Crystal record: Ti4Pt3NiGe4 (P-4m2)

The starting structure is that of TiPtGe (F-43m), with 1/4 of the Pt replaced by Ni in one ordered arrangement.

We optimised the atoms and lattice with plane-wave r2SCAN in our DFT code, keeping the symmetry. For comparison we relaxed it with PBEsol (our DFT code) and the machine-learned potential MACE-MPA-0.

Computing times, on virtual CPUs of a shared AMD EPYC server
Method | k-points | One run
r2SCAN (our DFT code) | 6×6×2 | 55 s on 1 CPU
r2SCAN (VASP) | 6×6×2 | not given
PBEsol (our DFT code) | 6×6×2 | 30 s on 1 CPU
mBEEF (VASP) | 6×6×2 | not given
r2SCAN+rVV10 (our DFT code) | 6×6×2 | 82 s on 2 CPUs
HSE06 (our DFT code) | 3×3×1 | 41 s on 1 CPU
MACE-MPA-0 | n/a | under 1 s on 1 CPU
One run is the wall time to compute the 12-atom cell from scratch, at fixed geometry with those k-points, plus any analysis of its bands, orbitals and charges, which differs between methods. Semilocal runs correct the energies, forces and stresses of HSE06 (our DFT code) for a coarse k-mesh, and a single run's time leaves them out.

The properties listed below are for a state with no moment on Ni.

Property | r2SCAN | PBEsol | MACE-MPA-0
Formation energy (eV/atom) | −0.907 | −0.845 | −0.790
Bulk modulus (GPa) | n/a | 165 | 154
Shear modulus (GPa) | n/a | 69 | 54

At 0 K, PBEsol finds no imaginary vibration at the zone centre.

data_Ti4Pt3NiGe4
_symmetry_space_group_name_H-M 'P-4m2'
_symmetry_Int_Tables_number 115
_cell_length_a 4.137
_cell_length_b 4.137
_cell_length_c 11.836
_cell_angle_alpha 90
_cell_angle_beta 90
_cell_angle_gamma 90
loop_
_atom_site_label
_atom_site_fract_x
_atom_site_fract_y
_atom_site_fract_z
Ti1 0 0.5 0.3717
Ti2 0.5 0 0.1148
Ni1 0.5 0.5 0
Ge1 0 0.5 0.116
Ge2 0.5 0 0.372
Pt1 0 0 0.2441
Pt2 0.5 0.5 0.5